Relaxed structures: Co5Al6

In Co5Al6, every Al atom was replaced by Si, Ti or Pt. Each began in the structure of Co5Al6, and the atoms and the lattice relaxed within its symmetry.

Co5Al6 (Immm), relaxed in HSEsol:
{"group": "Immm", "cell": {"a": 3.952, "b": 5.501, "c": 11.869}, "sites": [["Al", "4h", 0, 0.2362, 0.5], ["Al", "8l", 0, 0.2566, 0.1644], ["Co", "2a", 0, 0, 0], ["Co", "4i", 0, 0, 0.327], ["Co", "4j", 0, 0.5, 0.3387]]}

Co5Si6 (Immm), spin-polarized, relaxed in PBEsol:
{"group": "Immm", "cell": {"a": 3.851, "b": 5.452, "c": 11.46}, "sites": [["Co", "2a", 0, 0, 0], ["Co", "4i", 0, 0, 0.3296], ["Co", "4j", 0, 0.5, 0.3331], ["Si", "4h", 0, 0.2335, 0.5], ["Si", "8l", 0, 0.2593, 0.1602]]}

Co5Si6 (Immm), spin-polarized, relaxed in r2SCAN+rVV10:
{"group": "Immm", "cell": {"a": 3.875, "b": 5.39, "c": 11.484}, "sites": [["Co", "2a", 0, 0, 0], ["Co", "4i", 0, 0, 0.3285], ["Co", "4j", 0, 0.5, 0.3356], ["Si", "4h", 0, 0.2322, 0.5], ["Si", "8l", 0, 0.2606, 0.16]]}

Co5Si6 (Immm), spin-polarized, relaxed in HSEsol:
{"group": "Immm", "cell": {"a": 3.847, "b": 5.347, "c": 11.414}, "sites": [["Co", "2a", 0, 0, 0], ["Co", "4i", 0, 0, 0.3283], ["Co", "4j", 0, 0.5, 0.3361], ["Si", "4h", 0, 0.2316, 0.5], ["Si", "8l", 0, 0.2606, 0.1601]]}

Co5Si6 (Immm), spin-polarized, relaxed in HSE06:
{"group": "Immm", "cell": {"a": 3.88, "b": 5.385, "c": 11.493}, "sites": [["Co", "2a", 0, 0, 0], ["Co", "4i", 0, 0, 0.3285], ["Co", "4j", 0, 0.5, 0.3362], ["Si", "4h", 0, 0.2313, 0.5], ["Si", "8l", 0, 0.261, 0.16]]}

Co5Ti6 (Immm), relaxed in PBEsol:
{"group": "Immm", "cell": {"a": 4.051, "b": 5.94, "c": 12.205}, "sites": [["Co", "2a", 0, 0, 0], ["Co", "4i", 0, 0, 0.3198], ["Co", "4j", 0, 0.5, 0.3386], ["Ti", "4h", 0, 0.2381, 0.5], ["Ti", "8l", 0, 0.2585, 0.1618]]}

Co5Ti6 (Immm), relaxed in r2SCAN+rVV10:
{"group": "Immm", "cell": {"a": 4.06, "b": 5.975, "c": 12.233}, "sites": [["Co", "2a", 0, 0, 0], ["Co", "4i", 0, 0, 0.3198], ["Co", "4j", 0, 0.5, 0.3389], ["Ti", "4h", 0, 0.2376, 0.5], ["Ti", "8l", 0, 0.259, 0.1618]]}

Co5Ti6 (Immm), relaxed in HSEsol:
{"group": "Immm", "cell": {"a": 4.007, "b": 5.955, "c": 12.087}, "sites": [["Co", "2a", 0, 0, 0], ["Co", "4i", 0, 0, 0.3183], ["Co", "4j", 0, 0.5, 0.3407], ["Ti", "4h", 0, 0.2377, 0.5], ["Ti", "8l", 0, 0.2597, 0.1624]]}

Co5Ti6 (Immm), relaxed in HSE06:
{"group": "Immm", "cell": {"a": 4.044, "b": 6.01, "c": 12.19}, "sites": [["Co", "2a", 0, 0, 0], ["Co", "4i", 0, 0, 0.3186], ["Co", "4j", 0, 0.5, 0.3406], ["Ti", "4h", 0, 0.2376, 0.5], ["Ti", "8l", 0, 0.2598, 0.1625]]}

Co5Pt6 (Immm), spin-polarized, relaxed in PBEsol:
{"group": "Immm", "cell": {"a": 3.811, "b": 6.915, "c": 11.364}, "sites": [["Co", "2a", 0, 0, 0], ["Co", "4i", 0, 0, 0.3138], ["Co", "4j", 0, 0.5, 0.3422], ["Pt", "4h", 0, 0.2178, 0.5], ["Pt", "8l", 0, 0.2644, 0.163]]}

Co5Pt6 (Immm), spin-polarized, relaxed in r2SCAN+rVV10:
{"group": "Immm", "cell": {"a": 3.804, "b": 6.996, "c": 11.473}, "sites": [["Co", "2a", 0, 0, 0], ["Co", "4i", 0, 0, 0.314], ["Co", "4j", 0, 0.5, 0.3432], ["Pt", "4h", 0, 0.2149, 0.5], ["Pt", "8l", 0, 0.2635, 0.163]]}

Co5Pt6 (Immm), spin-polarized, relaxed in HSEsol (doubtful: it relaxed to a cell whose proportions differ from the given one's by over 8%):
{"group": "Immm", "cell": {"a": 4.034, "b": 6.857, "c": 11.251}, "sites": [["Co", "2a", 0, 0, 0], ["Co", "4i", 0, 0, 0.3063], ["Co", "4j", 0, 0.5, 0.3498], ["Pt", "4h", 0, 0.2127, 0.5], ["Pt", "8l", 0, 0.2767, 0.1594]]}

Co5Pt6 (Immm), spin-polarized, relaxed in HSE06 (doubtful: it relaxed to a cell whose proportions differ from the given one's by over 8%):
{"group": "Immm", "cell": {"a": 4.082, "b": 6.894, "c": 11.465}, "sites": [["Co", "2a", 0, 0, 0], ["Co", "4i", 0, 0, 0.3073], ["Co", "4j", 0, 0.5, 0.3487], ["Pt", "4h", 0, 0.2155, 0.5], ["Pt", "8l", 0, 0.2753, 0.1591]]}

Co5Ti6 (Immm), held on the lattice of Co5Al6, relaxed in r2SCAN:
{"group": "Immm", "cell": {"a": 4.002, "b": 5.564, "c": 11.982}, "sites": [["Co", "2a", 0, 0, 0], ["Co", "4i", 0, 0, 0.318], ["Co", "4j", 0, 0.5, 0.3361], ["Ti", "4h", 0, 0.2328, 0.5], ["Ti", "8l", 0, 0.2615, 0.1578]]}

Co5Ti6 (Immm), held on the lattice of Co5Al6, relaxed in PBEsol:
{"group": "Immm", "cell": {"a": 4.003, "b": 5.556, "c": 11.976}, "sites": [["Co", "2a", 0, 0, 0], ["Co", "4i", 0, 0, 0.319], ["Co", "4j", 0, 0.5, 0.3356], ["Ti", "4h", 0, 0.2345, 0.5], ["Ti", "8l", 0, 0.2604, 0.1583]]}

Co5Ti6 (Immm), held on the lattice of Co5Al6, relaxed in r2SCAN+rVV10:
{"group": "Immm", "cell": {"a": 3.994, "b": 5.555, "c": 11.957}, "sites": [["Co", "2a", 0, 0, 0], ["Co", "4i", 0, 0, 0.3176], ["Co", "4j", 0, 0.5, 0.3362], ["Ti", "4h", 0, 0.2322, 0.5], ["Ti", "8l", 0, 0.2618, 0.1576]]}

Co5Ti6 (Immm), held on the lattice of Co5Al6, relaxed in HSEsol:
{"group": "Immm", "cell": {"a": 3.952, "b": 5.501, "c": 11.869}, "sites": [["Co", "2a", 0, 0, 0], ["Co", "4i", 0, 0, 0.3131], ["Co", "4j", 0, 0.5, 0.3379], ["Ti", "4h", 0, 0.2284, 0.5], ["Ti", "8l", 0, 0.2642, 0.1563]]}

Co5Ti6 (Immm), held on the lattice of Co5Al6, relaxed in HSE06:
{"group": "Immm", "cell": {"a": 3.978, "b": 5.539, "c": 11.95}, "sites": [["Co", "2a", 0, 0, 0], ["Co", "4i", 0, 0, 0.3133], ["Co", "4j", 0, 0.5, 0.3378], ["Ti", "4h", 0, 0.2286, 0.5], ["Ti", "8l", 0, 0.2643, 0.1563]]}
